Relaxed structures: CuGaO2

In CuGaO2, every O atom was replaced by S or Se. Each began in the structure of CuGaO2, and the atoms and the lattice relaxed within its symmetry.

CuGaS2 (P63/mmc), relaxed in r2SCAN (VASP):
{"group": "P6_3/mmc", "cell": {"a": 3.599, "c": 13.726}, "sites": [["Cu", "2c", "1/3", "2/3", 0.25], ["Ga", "2a", 0, 0, 0], ["S", "4f", "1/3", "2/3", 0.0951]]}

CuGaSe2 (P63/mmc), unstable to distortion according to a learned potential, relaxed in r2SCAN (VASP):
{"group": "P6_3/mmc", "cell": {"a": 3.804, "c": 14.507}, "sites": [["Cu", "2c", "1/3", "2/3", 0.25], ["Ga", "2a", 0, 0, 0], ["Se", "4f", "1/3", "2/3", 0.095]]}
